Relaxed structures: SrAuZn2Sn

One point defect at a time was put into SrAuZn2Sn: Sr vacancy; Au vacancy. The perfect cell has 25 atoms. Its lattice was held, and the atoms relaxed.

SrAuZn2Sn (I4mm), relaxed in PBEsol:
{"group": "I4mm", "cell": {"a": 4.446, "c": 11.179}, "sites": [["Au", "2a", 0, 0, 0.3802], ["Sn", "2a", 0, 0, 0.6226], ["Sr", "2a", 0, 0, 0], ["Zn", "4b", 0, 0.5, 0.26]]}

SrAuZn2Sn (I4mm), relaxed in r2SCAN+D3(BJ)+SOC:
{"group": "I4mm", "cell": {"a": 4.448, "c": 11.171}, "sites": [["Au", "2a", 0, 0, 0.3802], ["Sn", "2a", 0, 0, 0.6229], ["Sr", "2a", 0, 0, 0.9999], ["Zn", "4b", 0, 0.5, 0.2599]]}

A neutral Sr vacancy in SrAuZn2Sn (I4mm), 25-atom cell, relaxed in r2SCAN:
{"group": "I4", "cell": {"a": 10.02, "c": 11.278}, "sites": [["Au", "2a", 0, 0, 0.4029], ["Au", "8c", 0.1067, 0.3078, 0.8736], ["Sn", "2a", 0, 0, 0.6473], ["Sn", "8c", 0.0921, 0.2892, 0.1162], ["Sr", "8c", 0.0972, 0.2982, 0.5042], ["Zn", "4b", 0, 0.5, 0.2492], ["Zn", "8c", 0.0963, 0.8159, 0.2608], ["Zn", "8c", 0.1036, 0.7852, 0.7616]]}

A neutral Sr vacancy in SrAuZn2Sn (I4mm), 25-atom cell, relaxed in PBEsol:
{"group": "I4", "cell": {"a": 9.941, "c": 11.179}, "sites": [["Au", "2a", 0, 0, 0.4098], ["Au", "8c", 0.1062, 0.3083, 0.8713], ["Sn", "2a", 0, 0, 0.6549], ["Sn", "8c", 0.0878, 0.2836, 0.1119], ["Sr", "8c", 0.0943, 0.2974, 0.5054], ["Zn", "4b", 0, 0.5, 0.246], ["Zn", "8c", 0.0972, 0.8183, 0.2644], ["Zn", "8c", 0.1075, 0.7786, 0.7613]]}

A neutral Sr vacancy in SrAuZn2Sn (I4mm), 25-atom cell, relaxed in r2SCAN+D3(BJ)+SOC:
{"group": "I4", "cell": {"a": 9.946, "c": 11.171}, "sites": [["Au", "2a", 0, 0, 0.4047], ["Au", "8c", 0.1064, 0.3079, 0.873], ["Sn", "2a", 0, 0, 0.6487], ["Sn", "8c", 0.0913, 0.2874, 0.1145], ["Sr", "8c", 0.0965, 0.2981, 0.5047], ["Zn", "4b", 0, 0.5, 0.2482], ["Zn", "8c", 0.0963, 0.8163, 0.2615], ["Zn", "8c", 0.1044, 0.7841, 0.7623]]}

A neutral Au vacancy in SrAuZn2Sn (I4mm), 25-atom cell, relaxed in r2SCAN:
{"group": "I4", "cell": {"a": 10.02, "c": 11.278}, "sites": [["Au", "8c", 0.102, 0.2977, 0.2866], ["Sn", "2a", 0, 0, 0.8216], ["Sn", "8c", 0.1167, 0.3031, 0.535], ["Sr", "2a", 0, 0, 0.4176], ["Sr", "8c", 0.1009, 0.31, 0.9071], ["Zn", "4b", 0, 0.5, 0.167], ["Zn", "8c", 0.0845, 0.8272, 0.1673], ["Zn", "8c", 0.0897, 0.8014, 0.6691]]}

A neutral Au vacancy in SrAuZn2Sn (I4mm), 25-atom cell, relaxed in PBEsol:
{"group": "I4", "cell": {"a": 9.941, "c": 11.179}, "sites": [["Au", "8c", 0.1039, 0.2972, 0.2852], ["Sn", "2a", 0, 0, 0.8352], ["Sn", "8c", 0.1167, 0.3015, 0.5345], ["Sr", "2a", 0, 0, 0.4146], ["Sr", "8c", 0.1014, 0.3131, 0.9073], ["Zn", "4b", 0, 0.5, 0.1664], ["Zn", "8c", 0.0833, 0.8275, 0.1635], ["Zn", "8c", 0.0872, 0.8066, 0.6723]]}

A neutral Au vacancy in SrAuZn2Sn (I4mm), 25-atom cell, relaxed in r2SCAN+D3(BJ)+SOC:
{"group": "I4", "cell": {"a": 9.946, "c": 11.171}, "sites": [["Au", "8c", 0.1021, 0.2971, 0.2861], ["Sn", "2a", 0, 0, 0.8271], ["Sn", "8c", 0.1162, 0.3021, 0.5344], ["Sr", "2a", 0, 0, 0.4159], ["Sr", "8c", 0.1009, 0.311, 0.9079], ["Zn", "4b", 0, 0.5, 0.1669], ["Zn", "8c", 0.0844, 0.8271, 0.1652], ["Zn", "8c", 0.089, 0.803, 0.6707]]}
